Relaxed structures: Mo6GaAl

In Mo6GaAl, every Mo atom was replaced by Nb, Ta or W. Each began in the structure of Mo6GaAl, and the atoms and the lattice relaxed within its symmetry.

Nb6GaAl (Pm-3), relaxed in PBEsol (VASP):
{"group": "Pm-3", "cell": {"a": 5.127}, "sites": [["Al", "1b", 0.5, 0.5, 0.5], ["Ga", "1a", 0, 0, 0], ["Nb", "6g", 0, 0.253, 0.5]]}

Ta6GaAl (Pm-3), held on the lattice of Mo6GaAl, relaxed in PBEsol (VASP):
{"group": "Pm-3", "cell": {"a": 4.919}, "sites": [["Al", "1b", 0.5, 0.5, 0.5], ["Ga", "1a", 0, 0, 0], ["Ta", "6g", 0, 0.2512, 0.5]]}
